Relaxed structures: CdSiAs2

Biaxial strain was applied to CdSiAs2 in the (100) plane. Positive strain is tensile. The atoms and the rest of the lattice relaxed, so that the only stress is the imposed one.

CdSiAs2 (I-42d), relaxed in HISS (our DFT code):
{"group": "I-42d", "cell": {"a": 5.879, "c": 10.918}, "sites": [["As", "8d", 0.2088, 0.75, 0.625], ["Cd", "4a", 0, 0, 0], ["Si", "4b", 0, 0, 0.5]]}

CdSiAs2 (I-42d), -1% biaxial strain in the (100) plane, relaxed in HSE06 (our DFT code):
{"group": "I2_12_12_1", "cell": {"a": 5.859, "b": 5.975, "c": 10.85}, "sites": [["As", "4a", 0.2101, 0.5, 0.25], ["As", "4b", 0.25, 0.0418, 0], ["Cd", "4c", 0, 0.25, 0.6241], ["Si", "4c", 0, 0.25, 0.1255]]}

CdSiAs2 (I-42d), -1% biaxial strain in the (100) plane, relaxed in PBEsol (our DFT code):
{"group": "I2_12_12_1", "cell": {"a": 5.817, "b": 5.936, "c": 10.852}, "sites": [["As", "4a", 0.2138, 0.5, 0.25], ["As", "4b", 0.25, 0.0383, 0], ["Cd", "4c", 0, 0.25, 0.624], ["Si", "4c", 0, 0.25, 0.1256]]}

CdSiAs2 (I-42d), -1% biaxial strain in the (100) plane, relaxed in r2SCAN (our DFT code):
{"group": "I2_12_12_1", "cell": {"a": 5.859, "b": 5.976, "c": 10.831}, "sites": [["As", "4a", 0.2104, 0.5, 0.25], ["As", "4b", 0.25, 0.0415, 0], ["Cd", "4c", 0, 0.25, 0.624], ["Si", "4c", 0, 0.25, 0.1255]]}

CdSiAs2 (I-42d), -1% biaxial strain in the (100) plane, relaxed in mBEEF (VASP):
{"group": "I2_12_12_1", "cell": {"a": 5.85, "b": 5.964, "c": 10.856}, "sites": [["As", "4a", 0.2095, 0.5, 0.25], ["As", "4b", 0.25, 0.0423, 0], ["Cd", "4c", 0, 0.25, 0.6241], ["Si", "4c", 0, 0.25, 0.1255]]}

CdSiAs2 (I-42d), -1% biaxial strain in the (100) plane, relaxed in HISS (our DFT code):
{"group": "I2_12_12_1", "cell": {"a": 5.821, "b": 5.935, "c": 10.809}, "sites": [["As", "4a", 0.2097, 0.5, 0.25], ["As", "4b", 0.25, 0.0421, 0], ["Cd", "4c", 0, 0.25, 0.6241], ["Si", "4c", 0, 0.25, 0.1255]]}

CdSiAs2 (I-42d), +1% biaxial strain in the (100) plane, relaxed in HSE06 (our DFT code):
{"group": "I2_12_12_1", "cell": {"a": 5.861, "b": 5.977, "c": 11.069}, "sites": [["As", "4a", 0.2101, 0, 0.25], ["As", "4b", 0.25, 0.4582, 0], ["Cd", "4c", 0, 0.25, 0.6242], ["Si", "4c", 0, 0.25, 0.1254]]}

CdSiAs2 (I-42d), +1% biaxial strain in the (100) plane, relaxed in PBEsol (our DFT code):
{"group": "I2_12_12_1", "cell": {"a": 5.814, "b": 5.934, "c": 11.072}, "sites": [["As", "4a", 0.2139, 0, 0.25], ["As", "4b", 0.25, 0.4618, 0], ["Cd", "4c", 0, 0.25, 0.6241], ["Si", "4c", 0, 0.25, 0.1255]]}

CdSiAs2 (I-42d), +1% biaxial strain in the (100) plane, relaxed in r2SCAN (our DFT code):
{"group": "I2_12_12_1", "cell": {"a": 5.859, "b": 5.977, "c": 11.049}, "sites": [["As", "4a", 0.2105, 0, 0.25], ["As", "4b", 0.25, 0.4586, 0], ["Cd", "4c", 0, 0.25, 0.6241], ["Si", "4c", 0, 0.25, 0.1255]]}

CdSiAs2 (I-42d), +1% biaxial strain in the (100) plane, relaxed in mBEEF (VASP):
{"group": "I2_12_12_1", "cell": {"a": 5.853, "b": 5.968, "c": 11.075}, "sites": [["As", "4a", 0.2096, 0, 0.25], ["As", "4b", 0.25, 0.4575, 0], ["Cd", "4c", 0, 0.25, 0.6239], ["Si", "4c", 0, 0.25, 0.1255]]}

CdSiAs2 (I-42d), +1% biaxial strain in the (100) plane, relaxed in HISS (our DFT code):
{"group": "I2_12_12_1", "cell": {"a": 5.822, "b": 5.938, "c": 11.027}, "sites": [["As", "4a", 0.2097, 0, 0.25], ["As", "4b", 0.25, 0.458, 0], ["Cd", "4c", 0, 0.25, 0.6242], ["Si", "4c", 0, 0.25, 0.1254]]}

CdSiAs2 (I-42d), +2% biaxial strain in the (100) plane, relaxed in HSE06 (our DFT code):
{"group": "I2_12_12_1", "cell": {"a": 5.803, "b": 6.036, "c": 11.178}, "sites": [["As", "4a", 0.211, 0, 0.25], ["As", "4b", 0.25, 0.4574, 0], ["Cd", "4c", 0, 0.25, 0.6234], ["Si", "4c", 0, 0.25, 0.1258]]}

CdSiAs2 (I-42d), +2% biaxial strain in the (100) plane, relaxed in PBEsol (our DFT code):
{"group": "I2_12_12_1", "cell": {"a": 5.752, "b": 5.993, "c": 11.181}, "sites": [["As", "4a", 0.215, 0, 0.25], ["As", "4b", 0.25, 0.4609, 0], ["Cd", "4c", 0, 0.25, 0.6232], ["Si", "4c", 0, 0.25, 0.126]]}

CdSiAs2 (I-42d), +2% biaxial strain in the (100) plane, relaxed in r2SCAN (our DFT code):
{"group": "I2_12_12_1", "cell": {"a": 5.8, "b": 6.037, "c": 11.159}, "sites": [["As", "4a", 0.2115, 0, 0.25], ["As", "4b", 0.25, 0.4578, 0], ["Cd", "4c", 0, 0.25, 0.6233], ["Si", "4c", 0, 0.25, 0.1258]]}

CdSiAs2 (I-42d), +2% biaxial strain in the (100) plane, relaxed in mBEEF (VASP):
{"group": "I2_12_12_1", "cell": {"a": 5.797, "b": 6.027, "c": 11.185}, "sites": [["As", "4a", 0.2104, 0, 0.25], ["As", "4b", 0.25, 0.4567, 0], ["Cd", "4c", 0, 0.25, 0.6232], ["Si", "4c", 0, 0.25, 0.1259]]}

CdSiAs2 (I-42d), +2% biaxial strain in the (100) plane, relaxed in HISS (our DFT code):
{"group": "I2_12_12_1", "cell": {"a": 5.766, "b": 5.997, "c": 11.137}, "sites": [["As", "4a", 0.2106, 0, 0.25], ["As", "4b", 0.25, 0.4572, 0], ["Cd", "4c", 0, 0.25, 0.6234], ["Si", "4c", 0, 0.25, 0.1258]]}

CdSiAs2 (I-42d), +2% biaxial strain in the (100) plane, other dimensions held, relaxed in HSE06 (our DFT code):
{"group": "I2_12_12_1", "cell": {"a": 5.918, "b": 6.036, "c": 11.178}, "sites": [["As", "4a", 0.2094, 0, 0.25], ["As", "4b", 0.25, 0.4577, 0], ["Cd", "4c", 0, 0.25, 0.6243], ["Si", "4c", 0, 0.25, 0.1254]]}

CdSiAs2 (I-42d), +2% biaxial strain in the (100) plane, other dimensions held, relaxed in PBEsol (our DFT code):
{"group": "I2_12_12_1", "cell": {"a": 5.875, "b": 5.993, "c": 11.181}, "sites": [["As", "4a", 0.2133, 0, 0.25], ["As", "4b", 0.25, 0.4615, 0], ["Cd", "4c", 0, 0.25, 0.6242], ["Si", "4c", 0, 0.25, 0.1254]]}

CdSiAs2 (I-42d), +2% biaxial strain in the (100) plane, other dimensions held, relaxed in r2SCAN (our DFT code):
{"group": "I2_12_12_1", "cell": {"a": 5.918, "b": 6.037, "c": 11.159}, "sites": [["As", "4a", 0.2099, 0, 0.25], ["As", "4b", 0.25, 0.4582, 0], ["Cd", "4c", 0, 0.25, 0.6242], ["Si", "4c", 0, 0.25, 0.1254]]}

CdSiAs2 (I-42d), +2% biaxial strain in the (100) plane, other dimensions held, relaxed in mBEEF (VASP):
{"group": "I2_12_12_1", "cell": {"a": 5.909, "b": 6.027, "c": 11.185}, "sites": [["As", "4a", 0.2088, 0, 0.25], ["As", "4b", 0.25, 0.457, 0], ["Cd", "4c", 0, 0.25, 0.6242], ["Si", "4c", 0, 0.25, 0.1254]]}

CdSiAs2 (I-42d), +2% biaxial strain in the (100) plane, other dimensions held, relaxed in HISS (our DFT code):
{"group": "I2_12_12_1", "cell": {"a": 5.879, "b": 5.997, "c": 11.137}, "sites": [["As", "4a", 0.2091, 0, 0.25], ["As", "4b", 0.25, 0.4574, 0], ["Cd", "4c", 0, 0.25, 0.6243], ["Si", "4c", 0, 0.25, 0.1254]]}
